Orthorhombic LuNiGe from first principles

The starting structure is Materials Project mp-19922.

VASP relaxed the atoms and the lattice in PBE, with PBE PAW potentials (Ni_pv, Ge_d, Lu_3), a 520 eV cutoff, Gaussian smearing of 0.1 eV and 4×6×4 k-points along the computed cell's own vectors. The spins are collinear and spin–orbit coupling is left out, so no moment has an orbital part. An atom's moment is the part within a sphere round it, so the atoms' moments needn't add up to the cell's.

Computing times, on virtual CPUs of a shared Intel Xeon server
Method | k-points | Work | Runs | Total CPU time
PBE (VASP) | 4×6×4 | 1 cell of 12 atoms, relaxed | 5 | 5.7 h
A total includes any relaxation, mostly from another method's geometry, and further runs for band edges, spin states, other properties or references, whose cells and meshes can differ.

The PBE formation energy is against the pure elements, each relaxed by the same method, and has no fitted corrections. In a test on known compounds, such values lay typically 0.05 eV per atom from measured enthalpies, and over 0.18 in one case of ten. It doesn't show whether the crystal is stable against other compounds.

The crystal is orthorhombic, Pnma (No. 62), with a = 6.743 Å, b = 4.176 Å, c = 7.198 Å. These and the sites are of the conventional cell, and the computed one has 12 atoms.

Element | Site | Position | Spin moment in PBE (μB)
Ni | 4c | 0.3060, 1/4, 0.0815 | 0.00
Ge | 4c | 0.1979, 1/4, 0.4105 | 0.00
Lu | 4c | 0.0073, 1/4, 0.7938 | 0.00

Net spin moment of the 12-atom cell: PBE gives 0.00 μB
Formation energy: PBE gives −0.812 eV/atom
Volume: PBE gives 16.89 Å³ per atom

In PBE the state given has no atom with a moment of 0.1 μB or more, and no gap or one of under 0.1 eV. Its spins started with sizes of 1.5 μB on Ni. The crystal was first relaxed from a start with parallel spins, and two other patterns of signs were then tried at that geometry. Both ended with much the same moments as the first. An order that wasn't tried may lie lower. The relaxation kept the symmetry of the atoms and their starting spins. Any distortions of under 0.02 Å were then averaged out.